Relaxed structures: NaSbO3

In NaSbO3, every Na atom was replaced by Li, K or Ag. Each began in the structure of NaSbO3, and the atoms and the lattice relaxed within its symmetry.

LiSbO3 (R-3), relaxed in PBEsol (VASP):
{"group": "R-3", "cell": {"a": 5.225, "c": 14.446}, "sites": [["Li", "6c", 0, 0, 0.3696], ["O", "18f", 0.0147, 0.3719, 0.4229], ["Sb", "6c", 0, 0, 0.1583]]}
